Relaxed structures: Hf3Fe8Ga

One point defect at a time was put into Hf3Fe8Ga: Fe vacancy (site 2 of 4); Fe vacancy (site 3 of 4). The perfect cell has 36 atoms. Its lattice was held, and the atoms relaxed.

Hf3Fe8Ga (Cm), spin-polarized, relaxed in r2SCAN:
{"group": "Cm", "cell": {"a": 8.516, "b": 4.917, "c": 8.502, "beta": 109.5}, "sites": [["Fe", "2a", 0.0646, 0.5, 0.1944], ["Fe", "2a", 0.0665, 0, 0.6967], ["Fe", "2a", 0.3148, 0, 0.9445], ["Fe", "2a", 0.3151, 0.5, 0.4454], ["Fe", "4b", 0.3149, 0.2497, 0.1945], ["Fe", "4b", 0.3151, 0.2487, 0.6967], ["Ga", "2a", 0.13, 0.5, 0.8903], ["Hf", "2a", 0.0002, 0, 0.0006], ["Hf", "2a", 0.0067, 0.5, 0.5199], ["Hf", "2a", 0.1276, 0, 0.3827]]}

A neutral Fe vacancy (site 2 of 4) in Hf3Fe8Ga (Cm), 36-atom cell, spin-polarized, relaxed in r2SCAN:
35
Lattice="2.4584 1.4193 8.0142 -7.3751 -4.258 0 0 -8.516 0" pbc="T T T"
Hf -0.005 -0.003 0.04
Fe -2.455 -7.095 0.442
Fe -4.923 -2.842 0.446
Fe 0.003 -2.837 0.442
Ga -4.899 -5.688 0.872
Ga -0.001 -5.657 0.872
Ga -2.477 -1.43 0.877
Fe -4.933 -9.948 2.43
Fe -6.151 -7.788 2.431
Fe -3.67 -7.813 2.429
Fe -2.445 -5.691 2.431
Fe -3.707 -3.556 2.43
Fe -1.226 -3.53 2.429
Fe -1.228 -7.805 2.494
Fe -6.15 -3.55 2.501
Fe 0.001 -1.419 2.494
Hf -4.894 -5.687 3.848
Hf 0.003 -5.653 3.848
Hf -2.484 -1.434 3.84
Fe -4.917 -8.516 4.438
Fe -2.459 -4.258 4.438
Hf -2.482 -7.086 4.943
Hf -0.002 -2.864 4.943
Hf -4.891 -2.824 4.969
Fe -4.922 -7.09 6.448
Fe 0.002 -7.098 6.41
Fe -1.226 -4.976 6.448
Fe -1.231 -0.711 6.391
Fe 1.229 -0.707 6.41
Fe -3.684 -9.223 6.457
Fe -3.691 -4.96 6.457
Fe 1.234 -4.974 6.457
Fe -2.454 -2.837 6.457
Hf -2.45 -7.101 7.99
Hf 0 -2.83 7.99

A neutral Fe vacancy (site 2 of 4) in Hf3Fe8Ga (Cm), 36-atom cell, spin-polarized, relaxed in PBEsol:
35
Lattice="2.4066 1.3895 7.8444 -7.2199 -4.1684 0 0 -8.3369 0" pbc="T T T"
Hf -4.815 -8.336 0.005
Hf -2.407 -4.17 0.005
Fe -2.398 -6.962 0.43
Fe -4.816 -2.781 0.429
Fe -0.008 -2.764 0.43
Ga -4.807 -5.562 0.87
Ga -0.001 -5.55 0.87
Ga -2.412 -1.393 0.885
Fe -4.815 -9.736 2.377
Fe -1.17 -7.662 2.383
Fe -6.031 -7.629 2.369
Fe -3.597 -7.644 2.378
Fe -2.403 -5.577 2.369
Fe -6.043 -3.489 2.366
Fe -3.619 -3.47 2.377
Fe -1.198 -3.461 2.378
Fe -0.001 -1.35 2.383
Hf -4.804 -5.564 3.757
Hf -0.001 -5.547 3.757
Hf -2.413 -1.393 3.766
Fe -4.816 -8.331 4.345
Fe -2.403 -4.174 4.345
Hf -2.403 -6.949 4.865
Hf -4.817 -2.781 4.856
Hf 0 -2.775 4.865
Fe -3.609 -9.027 6.319
Fe 0.001 -6.986 6.3
Fe -4.82 -6.943 6.326
Fe -3.613 -4.856 6.318
Fe -1.202 -4.871 6.326
Fe 1.208 -4.869 6.318
Fe -2.402 -2.781 6.319
Fe -1.174 -0.678 6.318
Fe 1.17 -0.675 6.3
Hf -4.812 -2.778 7.836

A neutral Fe vacancy (site 3 of 4) in Hf3Fe8Ga (Cm), 36-atom cell, spin-polarized, relaxed in r2SCAN:
35
Lattice="2.4584 1.4193 8.0142 -7.3751 -4.258 0 0 -8.516 0" pbc="T T T"
Hf -4.939 -8.528 0.006
Hf -2.46 -4.225 0.008
Fe -2.549 -7.041 0.396
Fe -4.93 -2.847 0.447
Fe -0.004 -2.822 0.443
Ga -2.48 -9.924 0.892
Ga -4.956 -5.657 0.931
Ga -0.024 -5.66 0.863
Fe -4.904 -9.943 2.43
Fe -6.143 -7.797 2.429
Fe -3.676 -7.807 2.427
Fe -1.244 -7.811 2.411
Fe -2.45 -5.69 2.431
Fe -1.214 -3.552 2.434
Fe -6.143 -3.55 2.436
Fe -3.693 -3.543 2.438
Fe -0.003 -1.42 2.436
Hf 0.029 -5.69 3.79
Hf -2.444 -1.445 3.85
Hf -4.891 -5.679 3.862
Fe -4.912 -8.527 4.445
Fe 0.01 0.005 4.443
Fe -2.409 -4.291 4.473
Hf -2.449 -7.134 4.93
Hf 0.035 -2.832 4.931
Hf -4.896 -2.848 4.955
Fe -0.033 -7.062 6.435
Fe 1.185 -4.956 6.436
Fe -3.688 -9.233 6.462
Fe -1.232 -9.226 6.454
Fe -4.916 -7.094 6.455
Fe -3.632 -4.996 6.482
Fe -2.407 -2.873 6.481
Fe 1.231 -0.703 6.462
Hf 2.422 -7.078 8.006

A neutral Fe vacancy (site 3 of 4) in Hf3Fe8Ga (Cm), 36-atom cell, spin-polarized, relaxed in PBEsol:
35
Lattice="2.4066 1.3895 7.8444 -7.2199 -4.1684 0 0 -8.3369 0" pbc="T T T"
Hf -4.819 -8.344 0.01
Hf -7.214 -4.173 0.009
Hf -2.405 -4.157 0.011
Fe -2.414 -6.942 0.378
Fe -4.81 -2.789 0.433
Fe -0.001 -2.771 0.429
Ga -2.413 -9.724 0.867
Ga -4.819 -5.555 0.882
Ga -0.007 -5.551 0.853
Fe -1.226 -7.631 2.34
Fe -4.81 -9.73 2.368
Fe -6.022 -7.637 2.375
Fe -3.613 -7.626 2.369
Fe -2.419 -5.56 2.373
Fe -6.01 -3.472 2.375
Fe -3.603 -3.476 2.385
Fe -1.205 -3.474 2.378
Fe -0.003 -1.394 2.38
Hf 0.014 -5.568 3.729
Hf -2.405 -9.723 3.761
Hf -4.818 -5.558 3.773
Fe -0.01 -8.328 4.344
Fe -4.813 -8.341 4.355
Fe -2.384 -4.182 4.392
Hf -2.412 -6.951 4.848
Hf -4.811 -2.78 4.855
Hf -0.001 -2.774 4.852
Fe -3.612 -9.039 6.329
Fe -1.198 -9.026 6.326
Fe -4.815 -6.954 6.328
Fe -0.01 -6.91 6.317
Fe -3.554 -4.856 6.32
Fe 1.17 -4.873 6.323
Fe -2.384 -2.834 6.324
Fe 1.204 -0.686 6.322
